Relaxed structures: Cd4S2TeSe

In Cd4S2TeSe, every Cd atom was replaced by Mg, Zn or Hg. Each began in the structure of Cd4S2TeSe, and the atoms and the lattice relaxed within its symmetry.

Cd4S2TeSe (P-4m2), relaxed in PBEsol (VASP):
{"group": "P-4m2", "cell": {"a": 4.296, "c": 24.121}, "sites": [["Cd", "2g", 0, 0.5, 0.183], ["Cd", "2g", 0, 0.5, 0.4425], ["Cd", "2g", 0, 0.5, 0.7026], ["Cd", "2g", 0, 0.5, 0.943], ["S", "1b", 0.5, 0.5, 0], ["S", "1c", 0.5, 0.5, 0.5], ["S", "2f", 0.5, 0.5, 0.2401], ["Se", "2e", 0, 0, 0.12], ["Te", "2e", 0, 0, 0.37]]}

Zn4S2TeSe (P-4m2), relaxed in PBEsol (VASP):
{"group": "P-4m2", "cell": {"a": 3.976, "c": 22.317}, "sites": [["S", "1b", 0.5, 0.5, 0], ["S", "1c", 0.5, 0.5, 0.5], ["S", "2f", 0.5, 0.5, 0.2395], ["Se", "2e", 0, 0, 0.1198], ["Te", "2e", 0, 0, 0.3697], ["Zn", "2g", 0, 0.5, 0.1829], ["Zn", "2g", 0, 0.5, 0.443], ["Zn", "2g", 0, 0.5, 0.7037], ["Zn", "2g", 0, 0.5, 0.9434]]}

Hg4S2TeSe (P-4m2), held on the lattice of Cd4S2TeSe, relaxed in PBEsol (VASP):
{"group": "P-4m2", "cell": {"a": 4.296, "c": 24.12}, "sites": [["Hg", "2g", 0, 0.5, 0.1833], ["Hg", "2g", 0, 0.5, 0.4422], ["Hg", "2g", 0, 0.5, 0.702], ["Hg", "2g", 0, 0.5, 0.9431], ["S", "1b", 0.5, 0.5, 0], ["S", "1c", 0.5, 0.5, 0.5], ["S", "2f", 0.5, 0.5, 0.2406], ["Se", "2e", 0, 0, 0.1202], ["Te", "2e", 0, 0, 0.3702]]}
